Crystal record: BaSrZnMoO6 (R-3m)

This crystal was derived from Sr2ZnMoO6 (Fm-3m) by making a 2 + 2 superlattice of Sr and Ba (111) planes.

How was it computed?
Structure relaxed by LDA in the program Quantum ESPRESSO. Also run on that structure: the hybrid HSE06@PBE (GPAW). Relaxed separately: the machine-learned potential PET-OMAD-S+D3(BJ).

Computing times, on virtual CPUs of a shared server
Method | k-points | One run
LDA (Quantum ESPRESSO) | 4×4×4 | 2.5 min on 8 CPUs
HSE06@PBE (GPAW) | 2×2×2 | not given
PET-OMAD-S+D3(BJ) | n/a | under 1 s on 1 CPU
One run is the wall time to compute the 20-atom cell from scratch, at fixed geometry with those k-points, plus any analysis of its bands, orbitals and charges, which differs between methods.

The HSE06@PBE k-mesh misses a band edge, which was reached by a step of 0.47 eV along the LDA bands.

What does the calculation predict?
Property | Method and value
Band gap (eV) | LDA gives 2.08, HSE06@PBE gives 4.03
Formation energy (eV/atom) | LDA gives −2.716
Volume per atom (Å³) | LDA gives 12.37, PET-OMAD-S+D3(BJ) gives 12.49
Harmonic-mean electron mass (m_e) | LDA gives 1.437

In LDA the gap is direct in this ordered cell; the valence edge is mainly O p; the conduction edge is mainly Mo d. mBJ in the program VASP has no result, as it failed a test of convergence.

What is known of its stability?
At 0 K, PET-OMAD-S+D3(BJ) finds it unstable, with imaginary vibration at the zone centre (down to 112i cm⁻¹).

Where are the atoms?
data_BaSrZnMoO6
_symmetry_space_group_name_H-M 'R-3m'
_symmetry_Int_Tables_number 166
_cell_length_a 5.595
_cell_length_b 5.595
_cell_length_c 27.369
_cell_angle_alpha 90
_cell_angle_beta 90
_cell_angle_gamma 120
loop_
_atom_site_label
_atom_site_fract_x
_atom_site_fract_y
_atom_site_fract_z
O1 0.0154 0.5077 0.1259
O2 0.3234 0.1617 0.0394
Zn1 0 0 0.2504
Ba1 0 0 0.1247
Sr1 0 0 0.3743
Mo1 0 0 0
Mo2 0 0 0.5

Zn has 6 O at 2.05 to 2.06 Å; Mo has 6 O at 1.90 Å.